Sr3PbS4 (Pm-3m)

This crystal was modelled from PbS (Fm-3m) by replacing 75% of the Pb by Sr in an ordered pattern.

PBEsol: plane-wave DFT (VASP), gave the structure
HSE06: hybrid DFT (VASP), at the PBEsol geometry
PET-OMAD-S: machine-learned potential, relaxed for itself

Computing times, on virtual CPUs of a shared Intel Xeon server
Method | k-points | One run
PBEsol (VASP) | 5×5×5 | 51 s on 1 CPU
r2SCAN (VASP) | 5×5×5 | 2.1 min on 1 CPU
MVS (VASP) | 5×5×5 | 1.8 min on 1 CPU
PBE0-1/3 (VASP) | 3×3×3 | 3.5 min on 2 CPUs
HSE06 (VASP) | 3×3×3 | 3.1 min on 2 CPUs
PET-OMAD-S | n/a | under 1 s on 1 CPU
One run is the wall time to compute the 8-atom cell from scratch, at fixed geometry with those k-points, plus any analysis of its bands, orbitals and charges, which differs between methods.

Spin-orbit coupling is left out of the properties listed below, though the crystal holds Pb. The formation energy's elemental references include the S8 molecule.

The crystal is cubic (Pm-3m). Its primitive cell in extended XYZ format, in Å:
8
Lattice="0 0 -5.9554 0 -5.9554 0 -5.9554 0 0" pbc="T T T"
S -2.978 -2.978 -2.978
S 0 0 -2.978
S 0 -2.978 0
S -2.978 0 0
Sr 0 0 0
Sr -2.978 -2.978 0
Sr -2.978 0 -2.978
Pb 0 -2.978 -2.978

Sr has 6 S at 2.98 Å; Pb has 6 S at 2.98 Å.

Band gap (eV): PBEsol gives 1.35, HSE06 gives 1.84
Formation energy (eV/atom): PBEsol gives −1.792, PET-OMAD-S gives −1.804
Volume per atom (Å³): PBEsol gives 26.40, PET-OMAD-S gives 26.41
Mean static permittivity: PBEsol gives 53.3
Bulk modulus (GPa): PBEsol gives 55, PET-OMAD-S gives 52
Harmonic-mean electron mass (m_e): PBEsol gives 0.178

In PBEsol the gap is direct in this ordered cell; the valence edge is mainly S p and Pb s; the conduction edge is mainly Pb p.

At 0 K, PBEsol finds a vibration that is very soft or unstable, though PBEsol in the program Quantum ESPRESSO finds no imaginary vibration at the zone centre. Its PBEsol energy of mixing from PbS and SrS in the Fm-3m structure is −11 meV/atom.